Computed properties of HfZr2TiN4 (P4/mmm)

The starting structure is that of TiN (Fm-3m), with 1/2 of the Ti replaced by Zr and 1/4 of the Ti replaced by Hf in one ordered arrangement.

VASP relaxed the cell in r2SCAN, with PBE PAW potentials (N, Ti_sv, Zr_sv, Hf_pv), a 520 eV cutoff, Gaussian smearing of 0.1 eV. A copy was also relaxed with PBE (VASP) and the machine-learned potential PET-MAD-S 1.6.

Computing times, on virtual CPUs of a shared server
Method | k-points | One run
r2SCAN (VASP) | 9×9×9 | not given
r2SCAN (GPAW) | 9×9×9 | 3.4 min on 8 CPUs
PBE (VASP) | 9×9×9 | not given
TPSS (VASP) | 9×9×9 | not given
PET-MAD-S 1.6 | n/a | under 1 s on 1 CPU
One run is the wall time to compute the 8-atom cell from scratch, at fixed geometry with those k-points, plus any analysis of its bands, orbitals and charges, which differs between methods.

The density of states is a broadened average over interpolated bands, and can be 20% or more from the value at the Fermi level itself.

Tetragonal, P4/mmm (No. 123), with a = 4.500 Å, c = 4.500 Å
N 2e (0, 1/2, 1/2), 1a (0, 0, 0), 1c (1/2, 1/2, 0)
Ti 1b (0, 0, 1/2)
Zr 2f (0, 1/2, 0)
Hf 1d (1/2, 1/2, 1/2)

At 0 K, PBE finds no imaginary vibration at the zone centre.

Method | Formation energy (eV/atom) | Bulk modulus (GPa) | Density of states within 0.4 eV of E_F (states/eV per atom) | Shear modulus (GPa)
r2SCAN | −1.948 | n/a | 0.38 | n/a
PBE | −1.718 | 258 | 0.40 | 159
PET-MAD-S 1.6 | −1.929 | 223 | n/a | 135